Relaxed structures: ZnAl

Biaxial strain was applied to ZnAl in the (0001) plane. Positive strain is tensile. Indices refer to the conventional cell of the ordered crystal (R-3m). On the cubic axes of the simpler crystal in which Al and Zn aren't told apart, (0001) is of the type {111}. The atoms and the rest of the lattice relaxed, so that the only stress is the imposed one.

ZnAl (R-3m), +1% biaxial strain in the (0001) plane, relaxed in PBE (VASP):
{"group": "R-3m", "cell": {"a": 2.901, "c": 13.186}, "sites": [["Al", "3a", 0, 0, 0], ["Zn", "3b", 0, 0, 0.5]]}

ZnAl (R-3m), +2% biaxial strain in the (0001) plane, relaxed in PBE (VASP):
{"group": "R-3m", "cell": {"a": 2.929, "c": 13.087}, "sites": [["Al", "3a", 0, 0, 0], ["Zn", "3b", 0, 0, 0.5]]}

ZnAl (R-3m), +3% biaxial strain in the (0001) plane, relaxed in PBE (VASP):
{"group": "R-3m", "cell": {"a": 2.958, "c": 12.954}, "sites": [["Al", "3a", 0, 0, 0], ["Zn", "3b", 0, 0, 0.5]]}

ZnAl (R-3m), +3% biaxial strain in the (0001) plane, other dimensions held, relaxed in PBE (VASP):
{"group": "R-3m", "cell": {"a": 2.958, "c": 13.348}, "sites": [["Al", "3a", 0, 0, 0], ["Zn", "3b", 0, 0, 0.5]]}
